ZrFeSe (F-43m)

The starting structure is that of TiFeTe (F-43m), with Ti replaced by Zr and Te replaced by Se.

Structure relaxed by PBEsol in the program GPAW. Also run on that structure: r2SCAN+rVV10 (VASP). Relaxed separately: the machine-learned potential MACE-MPA-0.

Computing times, on virtual CPUs of a shared server
Method | k-points | One run
PBEsol (GPAW) | 12×12×12 | 30 s on 2 CPUs
r2SCAN+rVV10 (VASP) | 12×12×12 | not given
MACE-MPA-0 | n/a | under 1 s on 1 CPU
One run is the wall time to compute the 3-atom cell from scratch, at fixed geometry with those k-points, plus any analysis of its bands, orbitals and charges, which differs between methods.

The properties listed below are for a state with no moment on Fe.

Property | Method and value
Band gap (eV) | PBEsol gives 0.30, r2SCAN+rVV10 gives 0.70
Formation energy (eV/atom) | PBEsol gives −0.667, MACE-MPA-0 gives −0.455
Volume per atom (Å³) | PBEsol gives 15.98, MACE-MPA-0 gives 16.92
Bulk modulus (GPa) | MACE-MPA-0 gives 159
Harmonic-mean electron mass (m_e) | PBEsol gives 0.319, r2SCAN+rVV10 gives 0.356
Harmonic-mean hole mass (m_e) | PBEsol gives 0.95, r2SCAN+rVV10 gives 0.95
Shear modulus (GPa) | MACE-MPA-0 gives 40
Highest TO phonon at Γ (cm⁻¹) | MACE-MPA-0 gives 194

In PBEsol the gap is indirect; the valence edge is mainly Fe d; the conduction edge is mainly Se s, Zr s and Fe s.

At 0 K, PBEsol in the program VASP finds no imaginary vibration at the zone centre.

data_ZrFeSe
_symmetry_space_group_name_H-M 'F-43m'
_symmetry_Int_Tables_number 216
_cell_length_a 5.767
_cell_length_b 5.767
_cell_length_c 5.767
_cell_angle_alpha 90
_cell_angle_beta 90
_cell_angle_gamma 90
loop_
_atom_site_label
_atom_site_fract_x
_atom_site_fract_y
_atom_site_fract_z
Fe1 0.25 0.25 0.75
Se1 0 0 0
Zr1 0 0 0.5